Relaxed structures: Al4P2AsSb

In Al4P2AsSb, one As atom in 6 was replaced by Se or Te. All runs used one cell of 48 atoms, in which the atoms and the lattice relaxed.

Al4P2AsSb (Amm2), relaxed in GAM (VASP):
{"group": "Amm2", "cell": {"a": 4.048, "b": 8.107, "c": 11.51}, "sites": [["Al", "2b", 0.5, 0, 0.0166], ["Al", "2b", 0.5, 0, 0.5046], ["Al", "4d", 0, 0.2407, 0.2396], ["As", "2a", 0, 0, 0.3746], ["P", "4e", 0.5, 0.2495, 0.6251], ["Sb", "2a", 0, 0, 0.8748]]}

Al4P2AsSb (Amm2), relaxed in r2SCAN+rVV10 (our DFT code):
{"group": "Amm2", "cell": {"a": 4.018, "b": 8.047, "c": 11.392}, "sites": [["Al", "2b", 0.5, 0, 0.0155], ["Al", "2b", 0.5, 0, 0.5026], ["Al", "4d", 0, 0.2402, 0.2411], ["As", "2a", 0, 0, 0.3747], ["P", "4e", 0.5, 0.2487, 0.6251], ["Sb", "2a", 0, 0, 0.8747]]}

Al4P2AsSb (Amm2), relaxed in HSE06 (our DFT code):
{"group": "Amm2", "cell": {"a": 4.025, "b": 8.059, "c": 11.409}, "sites": [["Al", "2b", 0.5, 0, 0.0154], ["Al", "2b", 0.5, 0, 0.5028], ["Al", "4d", 0, 0.2404, 0.2411], ["As", "2a", 0, 0, 0.3747], ["P", "4e", 0.5, 0.2488, 0.6251], ["Sb", "2a", 0, 0, 0.8748]]}

Se substituting for As in Al4P2AsSb (Amm2), 1 in 6, relaxed in r2SCAN (our DFT code):
{"group": "C2", "cell": {"a": 18.01, "b": 11.435, "c": 11.383, "beta": 108.42}, "sites": [["Al", "4c", 0.0798, 0.7407, 0.6591], ["Al", "4c", 0.082, 0.2346, 0.164], ["Al", "4c", 0.0832, 0.0147, 0.9167], ["Al", "4c", 0.0833, 0.5154, 0.4172], ["Al", "4c", 0.0836, 0.0029, 0.417], ["Al", "4c", 0.0864, 0.51, 0.9133], ["Al", "4c", 0.0867, 0.2407, 0.6734], ["Al", "4c", 0.087, 0.7415, 0.1742], ["Al", "4c", 0.2467, 0.2406, 0.9939], ["Al", "4c", 0.2471, 0.7408, 0.4941], ["Al", "4c", 0.2494, 0.0155, 0.75], ["Al", "4c", 0.2495, 0.5034, 0.7495], ["As", "2b", 0, 0.8752, 0.5], ["As", "4c", 0.1663, 0.3747, 0.8341], ["As", "4c", 0.1673, 0.8752, 0.334], ["P", "4c", 0.0001, 0.1245, 0.7494], ["P", "4c", 0.0002, 0.6257, 0.25], ["P", "4c", 0.1663, 0.1255, 0.5826], ["P", "4c", 0.1665, 0.6257, 0.0834], ["P", "4c", 0.167, 0.6253, 0.584], ["P", "4c", 0.1671, 0.1242, 0.0834], ["Sb", "2a", 0, 0.874, 0], ["Sb", "2b", 0, 0.3743, 0.5], ["Sb", "4c", 0.1659, 0.3751, 0.3314], ["Sb", "4c", 0.1664, 0.874, 0.833], ["Se", "2a", 0, 0.3749, 0]]}

Se substituting for As in Al4P2AsSb (Amm2), 1 in 6, relaxed in PBEsol (our DFT code):
{"group": "C2", "cell": {"a": 17.985, "b": 11.41, "c": 11.362, "beta": 108.44}, "sites": [["Al", "4c", 0.0798, 0.7404, 0.6592], ["Al", "4c", 0.082, 0.2347, 0.1638], ["Al", "4c", 0.0832, 0.0149, 0.9166], ["Al", "4c", 0.0834, 0.5157, 0.4173], ["Al", "4c", 0.0837, 0.0029, 0.4168], ["Al", "4c", 0.0863, 0.5096, 0.9134], ["Al", "4c", 0.0867, 0.2405, 0.6734], ["Al", "4c", 0.0871, 0.7414, 0.1743], ["Al", "4c", 0.2468, 0.2401, 0.9938], ["Al", "4c", 0.2471, 0.7405, 0.4943], ["Al", "4c", 0.2492, 0.016, 0.7499], ["Al", "4c", 0.2495, 0.5036, 0.7496], ["As", "2b", 0, 0.8753, 0.5], ["As", "4c", 0.1665, 0.3746, 0.8341], ["As", "4c", 0.1675, 0.8753, 0.3341], ["P", "4c", 0, 0.1246, 0.2509], ["P", "4c", 0.0002, 0.6258, 0.2497], ["P", "4c", 0.1661, 0.1256, 0.5821], ["P", "4c", 0.1663, 0.6256, 0.0834], ["P", "4c", 0.1672, 0.6254, 0.5843], ["P", "4c", 0.1673, 0.1242, 0.0835], ["Sb", "2a", 0, 0.874, 0], ["Sb", "2b", 0, 0.3743, 0.5], ["Sb", "4c", 0.166, 0.3754, 0.3315], ["Sb", "4c", 0.1664, 0.874, 0.833], ["Se", "2a", 0, 0.3751, 0]]}

Se substituting for As in Al4P2AsSb (Amm2), 1 in 6, relaxed in GAM (VASP):
{"group": "C2", "cell": {"a": 18.125, "b": 11.539, "c": 11.451, "beta": 108.46}, "sites": [["Al", "4c", 0.0803, 0.7394, 0.6598], ["Al", "4c", 0.0827, 0.2329, 0.1654], ["Al", "4c", 0.0832, 0.5166, 0.4169], ["Al", "4c", 0.0832, 0.0161, 0.9167], ["Al", "4c", 0.0837, 0.0043, 0.4171], ["Al", "4c", 0.0864, 0.2391, 0.673], ["Al", "4c", 0.0868, 0.7399, 0.1736], ["Al", "4c", 0.0869, 0.512, 0.9129], ["Al", "4c", 0.2467, 0.2391, 0.9943], ["Al", "4c", 0.2472, 0.739, 0.4942], ["Al", "4c", 0.2495, 0.017, 0.7503], ["Al", "4c", 0.2496, 0.505, 0.7493], ["As", "2b", 0, 0.8748, 0.5], ["As", "4c", 0.1664, 0.3745, 0.8338], ["As", "4c", 0.1673, 0.8748, 0.3339], ["P", "4c", 0.0001, 0.1244, 0.7496], ["P", "4c", 0.0001, 0.626, 0.2502], ["P", "4c", 0.1664, 0.1254, 0.583], ["P", "4c", 0.1667, 0.626, 0.0834], ["P", "4c", 0.1668, 0.6252, 0.5834], ["P", "4c", 0.167, 0.1242, 0.0833], ["Sb", "2a", 0, 0.8745, 0], ["Sb", "2b", 0, 0.3745, 0.5], ["Sb", "4c", 0.1662, 0.3755, 0.332], ["Sb", "4c", 0.1666, 0.8746, 0.8332], ["Se", "2a", 0, 0.3744, 0]]}

Se substituting for As in Al4P2AsSb (Amm2), 1 in 6, relaxed in r2SCAN+rVV10 (our DFT code):
{"group": "C2", "cell": {"a": 17.97, "b": 11.411, "c": 11.352, "beta": 108.38}, "sites": [["Al", "4c", 0.0798, 0.7405, 0.659], ["Al", "4c", 0.0821, 0.2348, 0.1641], ["Al", "4c", 0.0832, 0.0147, 0.9166], ["Al", "4c", 0.0833, 0.5156, 0.4173], ["Al", "4c", 0.0837, 0.0032, 0.417], ["Al", "4c", 0.0864, 0.5099, 0.9134], ["Al", "4c", 0.0867, 0.2405, 0.6733], ["Al", "4c", 0.0871, 0.7415, 0.1743], ["Al", "4c", 0.2468, 0.2406, 0.9938], ["Al", "4c", 0.247, 0.7406, 0.494], ["Al", "4c", 0.2493, 0.0156, 0.7499], ["Al", "4c", 0.2496, 0.5036, 0.7495], ["As", "2b", 0, 0.8753, 0.5], ["As", "4c", 0.1663, 0.3747, 0.8339], ["As", "4c", 0.1673, 0.8753, 0.3341], ["P", "4c", 0.0001, 0.1246, 0.7493], ["P", "4c", 0.0002, 0.6256, 0.2497], ["P", "4c", 0.1662, 0.1254, 0.5824], ["P", "4c", 0.1664, 0.6256, 0.0834], ["P", "4c", 0.1671, 0.6252, 0.5841], ["P", "4c", 0.1672, 0.1243, 0.0833], ["Sb", "2a", 0, 0.8739, 0], ["Sb", "2b", 0, 0.3742, 0.5], ["Sb", "4c", 0.166, 0.3752, 0.3317], ["Sb", "4c", 0.1664, 0.8739, 0.8329], ["Se", "2a", 0, 0.3751, 0]]}

Se substituting for As in Al4P2AsSb (Amm2), 1 in 6, relaxed in HSE06 (our DFT code):
{"group": "C2", "cell": {"a": 17.981, "b": 11.432, "c": 11.376, "beta": 108.44}, "sites": [["Al", "4c", 0.08, 0.7404, 0.6595], ["Al", "4c", 0.0823, 0.2349, 0.1647], ["Al", "4c", 0.0832, 0.0146, 0.9165], ["Al", "4c", 0.0833, 0.5155, 0.4172], ["Al", "4c", 0.0838, 0.0033, 0.4169], ["Al", "4c", 0.0867, 0.5101, 0.9131], ["Al", "4c", 0.0868, 0.2403, 0.6731], ["Al", "4c", 0.0871, 0.7413, 0.1741], ["Al", "4c", 0.2468, 0.2402, 0.9939], ["Al", "4c", 0.247, 0.7403, 0.494], ["Al", "4c", 0.2493, 0.0158, 0.7499], ["Al", "4c", 0.2496, 0.5042, 0.7495], ["As", "2b", 0, 0.8752, 0.5], ["As", "4c", 0.1666, 0.3745, 0.8338], ["As", "4c", 0.1674, 0.8752, 0.334], ["P", "4c", 0.0001, 0.1245, 0.7493], ["P", "4c", 0.0002, 0.6255, 0.2497], ["P", "4c", 0.1662, 0.1253, 0.5823], ["P", "4c", 0.1664, 0.6254, 0.0834], ["P", "4c", 0.1671, 0.1244, 0.0832], ["P", "4c", 0.1671, 0.6253, 0.5841], ["Sb", "2a", 0, 0.874, 0], ["Sb", "2b", 0, 0.3743, 0.5], ["Sb", "4c", 0.1662, 0.3754, 0.3321], ["Sb", "4c", 0.1665, 0.8741, 0.8331], ["Se", "2a", 0, 0.3751, 0]]}

Te substituting for As in Al4P2AsSb (Amm2), 1 in 6, relaxed in r2SCAN (our DFT code):
{"group": "C2", "cell": {"a": 18.065, "b": 11.47, "c": 11.397, "beta": 108.31}, "sites": [["Al", "4c", 0.0802, 0.7414, 0.6581], ["Al", "4c", 0.0831, 0.5154, 0.4172], ["Al", "4c", 0.0833, 0.0142, 0.9165], ["Al", "4c", 0.0837, 0.0025, 0.4182], ["Al", "4c", 0.0865, 0.24, 0.6725], ["Al", "4c", 0.0868, 0.7419, 0.1739], ["Al", "4c", 0.0872, 0.2282, 0.1743], ["Al", "4c", 0.0908, 0.5166, 0.9089], ["Al", "4c", 0.246, 0.7398, 0.4917], ["Al", "4c", 0.246, 0.2422, 0.9934], ["Al", "4c", 0.2493, 0.0159, 0.7502], ["Al", "4c", 0.2497, 0.5029, 0.7479], ["As", "2b", 0, 0.8753, 0.5], ["As", "4c", 0.1664, 0.8751, 0.3336], ["As", "4c", 0.1669, 0.3746, 0.8314], ["P", "4c", 0.0001, 0.6277, 0.2516], ["P", "4c", 0.0002, 0.1223, 0.7475], ["P", "4c", 0.1663, 0.125, 0.5827], ["P", "4c", 0.167, 0.625, 0.5834], ["P", "4c", 0.1676, 0.6278, 0.084], ["P", "4c", 0.1684, 0.1223, 0.0836], ["Sb", "2a", 0, 0.8741, 0], ["Sb", "2b", 0, 0.3741, 0.5], ["Sb", "4c", 0.1667, 0.874, 0.8328], ["Sb", "4c", 0.1679, 0.3755, 0.3355], ["Te", "2a", 0, 0.3756, 0]]}

Te substituting for As in Al4P2AsSb (Amm2), 1 in 6, relaxed in PBEsol (our DFT code):
{"group": "C2", "cell": {"a": 18.029, "b": 11.444, "c": 11.374, "beta": 108.31}, "sites": [["Al", "4c", 0.0801, 0.741, 0.658], ["Al", "4c", 0.0831, 0.5157, 0.4173], ["Al", "4c", 0.0833, 0.0144, 0.9165], ["Al", "4c", 0.0837, 0.0027, 0.4181], ["Al", "4c", 0.0865, 0.2397, 0.6725], ["Al", "4c", 0.0869, 0.7418, 0.1741], ["Al", "4c", 0.0871, 0.2281, 0.1741], ["Al", "4c", 0.0908, 0.5168, 0.9089], ["Al", "4c", 0.246, 0.7396, 0.4917], ["Al", "4c", 0.2461, 0.242, 0.9934], ["Al", "4c", 0.2492, 0.0161, 0.7502], ["Al", "4c", 0.2496, 0.5031, 0.748], ["As", "2b", 0, 0.8754, 0.5], ["As", "4c", 0.1665, 0.8753, 0.3336], ["As", "4c", 0.1669, 0.3745, 0.8314], ["P", "4c", 0.0002, 0.1222, 0.7472], ["P", "4c", 0.0002, 0.6278, 0.2516], ["P", "4c", 0.1662, 0.1251, 0.5823], ["P", "4c", 0.1671, 0.625, 0.5837], ["P", "4c", 0.1676, 0.6278, 0.084], ["P", "4c", 0.1686, 0.1222, 0.0837], ["Sb", "2a", 0, 0.874, 0], ["Sb", "2b", 0, 0.374, 0.5], ["Sb", "4c", 0.1665, 0.8738, 0.8327], ["Sb", "4c", 0.168, 0.3757, 0.3355], ["Te", "2a", 0, 0.3757, 0]]}

Te substituting for As in Al4P2AsSb (Amm2), 1 in 6, relaxed in GAM (VASP):
{"group": "C2", "cell": {"a": 18.168, "b": 11.574, "c": 11.486, "beta": 108.32}, "sites": [["Al", "4c", 0.0805, 0.7404, 0.6587], ["Al", "4c", 0.083, 0.5168, 0.417], ["Al", "4c", 0.0833, 0.0159, 0.9167], ["Al", "4c", 0.0837, 0.0036, 0.4182], ["Al", "4c", 0.0863, 0.2387, 0.6723], ["Al", "4c", 0.0867, 0.7405, 0.1734], ["Al", "4c", 0.0868, 0.2269, 0.1738], ["Al", "4c", 0.0903, 0.518, 0.9092], ["Al", "4c", 0.2461, 0.2404, 0.9939], ["Al", "4c", 0.2463, 0.7389, 0.4923], ["Al", "4c", 0.2495, 0.5041, 0.7481], ["Al", "4c", 0.2495, 0.0174, 0.7506], ["As", "2b", 0, 0.8747, 0.5], ["As", "4c", 0.1666, 0.8744, 0.3334], ["As", "4c", 0.1668, 0.3742, 0.832], ["P", "4c", 0.0002, 0.6279, 0.2519], ["P", "4c", 0.0002, 0.1223, 0.7479], ["P", "4c", 0.1666, 0.1251, 0.5833], ["P", "4c", 0.1667, 0.6252, 0.5828], ["P", "4c", 0.1677, 0.6278, 0.0838], ["P", "4c", 0.168, 0.1224, 0.0838], ["Sb", "2a", 0, 0.8745, 0], ["Sb", "2b", 0, 0.3744, 0.5], ["Sb", "4c", 0.1668, 0.8746, 0.8332], ["Sb", "4c", 0.1676, 0.3757, 0.3349], ["Te", "2a", 0, 0.3746, 0]]}

Te substituting for As in Al4P2AsSb (Amm2), 1 in 6, relaxed in r2SCAN+rVV10 (our DFT code):
{"group": "C2", "cell": {"a": 18.027, "b": 11.446, "c": 11.373, "beta": 108.31}, "sites": [["Al", "4c", 0.0802, 0.7414, 0.6581], ["Al", "4c", 0.0831, 0.5155, 0.4172], ["Al", "4c", 0.0833, 0.0143, 0.9165], ["Al", "4c", 0.0837, 0.0024, 0.4182], ["Al", "4c", 0.0865, 0.24, 0.6725], ["Al", "4c", 0.0869, 0.7419, 0.174], ["Al", "4c", 0.0871, 0.2282, 0.1742], ["Al", "4c", 0.0908, 0.5166, 0.9089], ["Al", "4c", 0.2459, 0.7399, 0.4917], ["Al", "4c", 0.246, 0.2422, 0.9934], ["Al", "4c", 0.2493, 0.016, 0.7502], ["Al", "4c", 0.2497, 0.5028, 0.7479], ["As", "2b", 0, 0.8753, 0.5], ["As", "4c", 0.1664, 0.8752, 0.3336], ["As", "4c", 0.1669, 0.3745, 0.8314], ["P", "4c", 0.0001, 0.6277, 0.2516], ["P", "4c", 0.0002, 0.1223, 0.7474], ["P", "4c", 0.1663, 0.1251, 0.5825], ["P", "4c", 0.167, 0.625, 0.5835], ["P", "4c", 0.1676, 0.6278, 0.0839], ["P", "4c", 0.1685, 0.1223, 0.0837], ["Sb", "2a", 0, 0.8741, 0], ["Sb", "2b", 0, 0.3741, 0.5], ["Sb", "4c", 0.1666, 0.8739, 0.8328], ["Sb", "4c", 0.1679, 0.3756, 0.3355], ["Te", "2a", 0, 0.3756, 0]]}

Te substituting for As in Al4P2AsSb (Amm2), 1 in 6, relaxed in HSE06 (our DFT code):
{"group": "C2", "cell": {"a": 18.04, "b": 11.453, "c": 11.415, "beta": 108.41}, "sites": [["Al", "4c", 0.0803, 0.7414, 0.6587], ["Al", "4c", 0.0832, 0.5154, 0.4172], ["Al", "4c", 0.0834, 0.0142, 0.9165], ["Al", "4c", 0.0838, 0.0026, 0.418], ["Al", "4c", 0.0866, 0.2399, 0.6725], ["Al", "4c", 0.0869, 0.7418, 0.1739], ["Al", "4c", 0.0871, 0.2284, 0.1745], ["Al", "4c", 0.0908, 0.5166, 0.9087], ["Al", "4c", 0.246, 0.7396, 0.4919], ["Al", "4c", 0.2461, 0.2417, 0.9935], ["Al", "4c", 0.2493, 0.0161, 0.7502], ["Al", "4c", 0.2496, 0.5033, 0.748], ["As", "2b", 0, 0.8752, 0.5], ["As", "4c", 0.1665, 0.8752, 0.3336], ["As", "4c", 0.167, 0.3745, 0.8315], ["P", "4c", 0.0002, 0.6276, 0.2516], ["P", "4c", 0.0003, 0.1223, 0.7475], ["P", "4c", 0.1662, 0.125, 0.5825], ["P", "4c", 0.1669, 0.6251, 0.5836], ["P", "4c", 0.1675, 0.6276, 0.0839], ["P", "4c", 0.1682, 0.1224, 0.0837], ["Sb", "2a", 0, 0.8741, 0], ["Sb", "2b", 0, 0.3742, 0.5], ["Sb", "4c", 0.1668, 0.8741, 0.8331], ["Sb", "4c", 0.1681, 0.3757, 0.3356], ["Te", "2a", 0, 0.3755, 0]]}
